Relaxed structures: Tb2Co2Al

Films of Tb2Co2Al with (100) faces were cut to different thicknesses. Each has the bulk's composition, and bare surfaces. The in-plane lattice was held at the bulk's, and all atoms relaxed.

Tb2Co2Al (Immm), spin-polarized, relaxed in PBEsol:
{"group": "Immm", "cell": {"a": 4.032, "b": 5.353, "c": 7.997}, "sites": [["Al", "2b", 0, 0.5, 0.5], ["Co", "4g", 0, 0.2702, 0], ["Tb", "4i", 0, 0, 0.2964]]}

The (100) surface of Tb2Co2Al (Immm), 4.0 Å film, spin-polarized, relaxed in PBEsol:
10
Lattice="5.3526 0 0 0 7.9967 0 0 0 15.0159" pbc="T T F"
Al 0 0 6.14
Tb 2.676 1.951 6.371
Tb 2.676 6.046 6.371
Co 1.144 3.998 7.174
Co 4.209 3.998 7.174
Co 1.532 0 7.842
Co 3.82 0 7.842
Tb 0 2.047 8.645
Tb 0 5.949 8.645
Al 2.676 3.998 8.876

The (100) surface of Tb2Co2Al (Immm), 6.0 Å film, spin-polarized, relaxed in PBEsol:
15
Lattice="5.3526 0 0 0 7.9967 0 0 0 17.0318" pbc="T T F"
Tb 2.676 1.81 6.371
Tb 2.676 6.187 6.371
Al 0 0 6.625
Co 1.179 3.998 6.686
Co 4.174 3.998 6.686
Co 1.538 0 8.516
Co 3.815 0 8.516
Tb 0 2.387 8.516
Al 2.676 3.998 8.516
Tb 0 5.609 8.516
Co 1.179 3.998 10.345
Co 4.174 3.998 10.345
Al 0 0 10.407
Tb 2.676 1.81 10.661
Tb 2.676 6.187 10.661

The (100) surface of Tb2Co2Al (Immm), 8.1 Å film, spin-polarized, relaxed in PBEsol:
20
Lattice="5.3526 0 0 0 7.9967 0 0 0 19.0476" pbc="T T F"
Tb 2.676 1.838 6.402
Tb 2.676 6.159 6.402
Al 0 0 6.494
Co 1.183 3.998 6.822
Co 4.169 3.998 6.822
Co 1.533 0 8.336
Co 3.82 0 8.336
Tb 0 2.363 8.518
Tb 0 5.634 8.518
Al 2.676 3.998 8.689
Al 0 0 10.359
Tb 2.676 1.635 10.53
Tb 2.676 6.361 10.53
Co 1.143 3.998 10.711
Co 4.209 3.998 10.711
Co 1.493 0 12.226
Co 3.86 0 12.226
Tb 0 2.161 12.645
Al 2.676 3.998 12.554
Tb 0 5.836 12.645
